SrTiIrAl (F-43m)

SrTiIrAl was modelled from MgTiIrAl (F-43m) by replacing Mg by Sr.

How was it computed?
VASP relaxed the cell in HSE06, with PBE PAW potentials (Al, Ti_sv, Sr_sv, Ir), a 450 eV cutoff, Gaussian smearing of 0.02 eV, 25% exact exchange screened at 0.2 1/Å, and energies, forces and stresses corrected to twice the k-points along each axis by r2SCAN's change. That geometry also served for mBJ+SOC (VASP). A copy was also relaxed with r2SCAN (VASP).

Computing times, on virtual CPUs of a shared AMD EPYC server
Method | k-points | One run
HSE06 (VASP) | 4×4×4 | not given
r2SCAN (VASP) | 8×8×8 | not given
mBJ+SOC (VASP) | 8×8×8 | not given
B1WC (VASP) | 4×4×4 | not given
RPA@r2SCAN (VASP) | n/a | not given
PBEsol+DMFT (w2dynamics) | 16×16×16 | 5.4 min on 8 CPUs
One run is the wall time to compute the 4-atom cell from scratch, at fixed geometry with those k-points, plus any analysis of its bands, orbitals and charges, which differs between methods. Semilocal runs correct the energies, forces and stresses of HSE06 (VASP) and B1WC (VASP) for a coarse k-mesh, and a single run's time leaves them out. The RPA's time for a cell covers about twenty starts of its program, on the primitive cell and several k-meshes, which count as one run. DMFT's k-points and times are for primitive cells, which can have fewer atoms, and one run covers its bands and all the iterations of its loop.

A machine-learned potential finds that this structure, once disturbed, distorts and gains at least 426 meV per atom. The HSE06 k-mesh is coarse, which can put its gap about 0.05 eV off.

Where are the atoms?
The crystal is cubic (F-43m). Its primitive cell in JSON:
{"lattice_angstrom": [[0.0, 3.2989, 3.2989], [3.2989, 0.0, 3.2989], [3.2989, 3.2989, 0.0]], "species": ["Sr", "Al", "Ti", "Ir"], "fractional": [[0.0, 0.0, 0.0], [0.25, 0.25, 0.25], [0.75, 0.75, 0.75], [0.5, 0.5, 0.5]]}

What does the calculation predict?
Property | HSE06 | r2SCAN | mBJ+SOC
Band gap (eV) | 0.99 | 0.54 | 0.43
Formation energy (eV/atom) | −0.158 | −0.155 | n/a
Volume per atom (Å³) | 17.95 | 18.19 | n/a
Harmonic-mean electron mass (m_e) | n/a | 0.371 | n/a
Harmonic-mean hole mass (m_e) | 0.49 | 0.52 | 0.48

In HSE06 the gap is indirect; the conduction edge is mainly Ti d. Dynamical mean-field theory (PBEsol+DMFT in w2dynamics; U = 3.7 eV and J = 0.57 eV on Ti d) describes the paramagnet at 600 K. Such results depend on U and J, and a gap is typically 0.6 eV off. The paramagnet is an insulator, whose states are 48% Ti d just below the gap and 70% just above. It has a gap of about 0.3 eV and no large unscreened d moment.

What is known of its stability?
At 0 K, HSE06 finds almost no stiffness against one strain, though PBEsol in the program GPAW finds no imaginary vibration at the zone centre. The RPA's numerical error is about 5 meV per atom in a crystal with a clear gap and 15 in one without, or at times three times that, so it doesn't resolve smaller differences. In RPA@r2SCAN (VASP), at the HSE06 geometry, this crystal's formation energy from the elements is −0.118 eV/atom.